Relaxed structures: Mg2Pb3S3Se2

In Mg2Pb3S3Se2, every Pb atom was replaced by Ge or Sn. Each began in the structure of Mg2Pb3S3Se2, and the atoms and the lattice relaxed within its symmetry.

Mg2Pb3S3Se2 (R-3m), relaxed in optB88-vdW (VASP):
{"group": "R-3m", "cell": {"a": 4.063, "c": 50.92}, "sites": [["Mg", "6c", 0, 0, 0.3966], ["Pb", "3a", 0, 0, 0], ["Pb", "6c", 0, 0, 0.2019], ["S", "3b", 0, 0, 0.5], ["S", "6c", 0, 0, 0.2968], ["Se", "6c", 0, 0, 0.0924]]}

Mg2Pb3S3Se2 (R-3m), relaxed in SOGGA (VASP):
{"group": "R-3m", "cell": {"a": 4.007, "c": 49.996}, "sites": [["Mg", "6c", 0, 0, 0.3966], ["Pb", "3a", 0, 0, 0], ["Pb", "6c", 0, 0, 0.2018], ["S", "3b", 0, 0, 0.5], ["S", "6c", 0, 0, 0.297], ["Se", "6c", 0, 0, 0.0927]]}

Mg2Pb3S3Se2 (R-3m), relaxed in BLYP (SIESTA):
{"group": "R-3m", "cell": {"a": 4.181, "c": 52.0}, "sites": [["Mg", "6c", 0, 0, 0.3968], ["Pb", "3a", 0, 0, 0], ["Pb", "6c", 0, 0, 0.2019], ["S", "3b", 0, 0, 0.5], ["S", "6c", 0, 0, 0.2967], ["Se", "6c", 0, 0, 0.0924]]}

Mg2Ge3S3Se2 (R-3m), relaxed in PBEsol (our DFT code):
{"group": "R-3m", "cell": {"a": 3.83, "c": 46.581}, "sites": [["Ge", "3a", 0, 0, 0], ["Ge", "6c", 0, 0, 0.1989], ["Mg", "6c", 0, 0, 0.3977], ["S", "3b", 0, 0, 0.5], ["S", "6c", 0, 0, 0.2998], ["Se", "6c", 0, 0, 0.0982]]}

Mg2Ge3S3Se2 (R-3m), relaxed in r2SCAN (our DFT code):
{"group": "R-3m", "cell": {"a": 3.857, "c": 47.096}, "sites": [["Ge", "3a", 0, 0, 0], ["Ge", "6c", 0, 0, 0.1991], ["Mg", "6c", 0, 0, 0.3977], ["S", "3b", 0, 0, 0.5], ["S", "6c", 0, 0, 0.2995], ["Se", "6c", 0, 0, 0.0979]]}

Mg2Ge3S3Se2 (R-3m), relaxed in optB88-vdW (VASP):
{"group": "R-3m", "cell": {"a": 3.885, "c": 47.537}, "sites": [["Ge", "3a", 0, 0, 0], ["Ge", "6c", 0, 0, 0.1995], ["Mg", "6c", 0, 0, 0.3975], ["S", "3b", 0, 0, 0.5], ["S", "6c", 0, 0, 0.2991], ["Se", "6c", 0, 0, 0.0972]]}

Mg2Ge3S3Se2 (R-3m), relaxed in SOGGA (VASP):
{"group": "R-3m", "cell": {"a": 3.812, "c": 46.276}, "sites": [["Ge", "3a", 0, 0, 0], ["Ge", "6c", 0, 0, 0.1988], ["Mg", "6c", 0, 0, 0.3976], ["S", "3b", 0, 0, 0.5], ["S", "6c", 0, 0, 0.2999], ["Se", "6c", 0, 0, 0.0984]]}

Mg2Ge3S3Se2 (R-3m), relaxed in BLYP (SIESTA):
{"group": "R-3m", "cell": {"a": 3.984, "c": 48.704}, "sites": [["Ge", "3a", 0, 0, 0], ["Ge", "6c", 0, 0, 0.1997], ["Mg", "6c", 0, 0, 0.3976], ["S", "3b", 0, 0, 0.5], ["S", "6c", 0, 0, 0.299], ["Se", "6c", 0, 0, 0.0969]]}

Mg2Sn3S3Se2 (R-3m), relaxed in PBEsol (our DFT code):
{"group": "R-3m", "cell": {"a": 3.986, "c": 49.147}, "sites": [["Mg", "6c", 0, 0, 0.3969], ["S", "3b", 0, 0, 0.5], ["S", "6c", 0, 0, 0.2976], ["Se", "6c", 0, 0, 0.0942], ["Sn", "3a", 0, 0, 0], ["Sn", "6c", 0, 0, 0.2009]]}

Mg2Sn3S3Se2 (R-3m), relaxed in r2SCAN (our DFT code):
{"group": "R-3m", "cell": {"a": 4.011, "c": 49.81}, "sites": [["Mg", "6c", 0, 0, 0.397], ["S", "3b", 0, 0, 0.5], ["S", "6c", 0, 0, 0.2975], ["Se", "6c", 0, 0, 0.094], ["Sn", "3a", 0, 0, 0], ["Sn", "6c", 0, 0, 0.2011]]}

Mg2Sn3S3Se2 (R-3m), relaxed in optB88-vdW (VASP):
{"group": "R-3m", "cell": {"a": 4.025, "c": 50.008}, "sites": [["Mg", "6c", 0, 0, 0.3968], ["S", "3b", 0, 0, 0.5], ["S", "6c", 0, 0, 0.2974], ["Se", "6c", 0, 0, 0.0937], ["Sn", "3a", 0, 0, 0], ["Sn", "6c", 0, 0, 0.2012]]}

Mg2Sn3S3Se2 (R-3m), relaxed in SOGGA (VASP):
{"group": "R-3m", "cell": {"a": 3.965, "c": 48.937}, "sites": [["Mg", "6c", 0, 0, 0.3968], ["S", "3b", 0, 0, 0.5], ["S", "6c", 0, 0, 0.2977], ["Se", "6c", 0, 0, 0.0942], ["Sn", "3a", 0, 0, 0], ["Sn", "6c", 0, 0, 0.2009]]}

Mg2Sn3S3Se2 (R-3m), relaxed in BLYP (SIESTA):
{"group": "R-3m", "cell": {"a": 4.141, "c": 51.206}, "sites": [["Mg", "6c", 0, 0, 0.397], ["S", "3b", 0, 0, 0.5], ["S", "6c", 0, 0, 0.2972], ["Se", "6c", 0, 0, 0.0935], ["Sn", "3a", 0, 0, 0], ["Sn", "6c", 0, 0, 0.2014]]}

Mg2Sn3S3Se2 (R-3m), held on the lattice of Mg2Pb3S3Se2, relaxed in HSE06 (our DFT code):
{"group": "R-3m", "cell": {"a": 4.054, "c": 50.644}, "sites": [["Mg", "6c", 0, 0, 0.397], ["S", "3b", 0, 0, 0.5], ["S", "6c", 0, 0, 0.2977], ["Se", "6c", 0, 0, 0.0941], ["Sn", "3a", 0, 0, 0], ["Sn", "6c", 0, 0, 0.2011]]}

Mg2Sn3S3Se2 (R-3m), held on the lattice of Mg2Pb3S3Se2, relaxed in PBEsol (our DFT code):
{"group": "R-3m", "cell": {"a": 4.026, "c": 50.202}, "sites": [["Mg", "6c", 0, 0, 0.397], ["S", "3b", 0, 0, 0.5], ["S", "6c", 0, 0, 0.2977], ["Se", "6c", 0, 0, 0.0943], ["Sn", "3a", 0, 0, 0], ["Sn", "6c", 0, 0, 0.2009]]}

Mg2Sn3S3Se2 (R-3m), held on the lattice of Mg2Pb3S3Se2, relaxed in r2SCAN (our DFT code):
{"group": "R-3m", "cell": {"a": 4.054, "c": 50.847}, "sites": [["Mg", "6c", 0, 0, 0.3971], ["S", "3b", 0, 0, 0.5], ["S", "6c", 0, 0, 0.2976], ["Se", "6c", 0, 0, 0.0941], ["Sn", "3a", 0, 0, 0], ["Sn", "6c", 0, 0, 0.2011]]}

Mg2Sn3S3Se2 (R-3m), held on the lattice of Mg2Pb3S3Se2, relaxed in optB88-vdW (VASP):
{"group": "R-3m", "cell": {"a": 4.062, "c": 50.929}, "sites": [["Mg", "6c", 0, 0, 0.3969], ["S", "3b", 0, 0, 0.5], ["S", "6c", 0, 0, 0.2974], ["Se", "6c", 0, 0, 0.0938], ["Sn", "3a", 0, 0, 0], ["Sn", "6c", 0, 0, 0.2012]]}

Mg2Sn3S3Se2 (R-3m), held on the lattice of Mg2Pb3S3Se2, relaxed in SOGGA (VASP):
{"group": "R-3m", "cell": {"a": 4.007, "c": 49.998}, "sites": [["Mg", "6c", 0, 0, 0.3969], ["S", "3b", 0, 0, 0.5], ["S", "6c", 0, 0, 0.2977], ["Se", "6c", 0, 0, 0.0944], ["Sn", "3a", 0, 0, 0], ["Sn", "6c", 0, 0, 0.2009]]}

Mg2Sn3S3Se2 (R-3m), held on the lattice of Mg2Pb3S3Se2, relaxed in BLYP (SIESTA):
{"group": "R-3m", "cell": {"a": 4.181, "c": 52.006}, "sites": [["Mg", "6c", 0, 0, 0.397], ["S", "3b", 0, 0, 0.5], ["S", "6c", 0, 0, 0.2973], ["Se", "6c", 0, 0, 0.0936], ["Sn", "3a", 0, 0, 0], ["Sn", "6c", 0, 0, 0.2013]]}
